Crystal record: TiPt4Al3 (I4/mmm)

This crystal was modelled from TiRu4Al3 (I4/mmm) by replacing Ru by Pt.

Method
r2SCAN: meta-GGA DFT (our DFT code), gave the structure
HSE06: hybrid DFT (our DFT code), relaxed for itself
PBEsol: plane-wave DFT (our DFT code), relaxed for itself
MACE-MPA-0: machine-learned potential, relaxed for itself

Computing times, on virtual CPUs of a shared AMD EPYC server
Method | k-points | One run
r2SCAN (our DFT code) | 9×9×9 | 46 s on 1 CPU
r2SCAN (VASP) | 9×9×9 | not given
PBEsol (our DFT code) | 9×9×9 | 32 s on 1 CPU
r2SCAN+SOC (our DFT code) | 9×9×9 | 94 s on 6 CPUs
HSEsol (our DFT code) | 7×7×7 | 41 s on 6 CPUs
HSE06 (our DFT code) | 7×7×7 | 44 s on 6 CPUs
MACE-MPA-0 | n/a | under 1 s on 1 CPU
One run is the wall time to compute the 8-atom cell from scratch, at fixed geometry with those k-points, plus any analysis of its bands, orbitals and charges, which differs between methods.

HSE06 tends to make a metal's bands too wide and its moments too large, so a GGA is often nearer to measurement. The density of states is a broadened average over interpolated bands, and can be 20% or more from the value at the Fermi level itself.

Properties
Property | r2SCAN | HSE06 | PBEsol | MACE-MPA-0
Formation energy (eV/atom) | −1.001 | −1.105 | −0.945 | −0.940
Volume per atom (Å³) | 14.80 | 14.74 | 14.66 | 15.10
Bulk modulus (GPa) | n/a | n/a | 204 | n/a
Density of states at E_F (states/eV per atom) | 0.42 | 0.35 | 0.44 | n/a
Highest phonon at Γ (cm⁻¹) | 384 | 390 | 381 | 332

It has no band gap in r2SCAN, and the states at the Fermi level are mainly Pt d and Ti d. It has none in HSEsol or HSE06 either.

Stability
At 0 K, r2SCAN finds no imaginary vibration at the zone centre, though the hybrid HSEsol in our DFT code finds a vibration that is very soft or unstable.

Structure
data_TiPt4Al3
_symmetry_space_group_name_H-M 'I4/mmm'
_symmetry_Int_Tables_number 139
_cell_length_a 4.584
_cell_length_b 4.584
_cell_length_c 11.269
_cell_angle_alpha 90
_cell_angle_beta 90
_cell_angle_gamma 90
loop_
_atom_site_label
_atom_site_fract_x
_atom_site_fract_y
_atom_site_fract_z
Al1 0 0 0.5
Al2 0 0 0.2507
Ti1 0 0 0
Pt1 0 0.5 0.125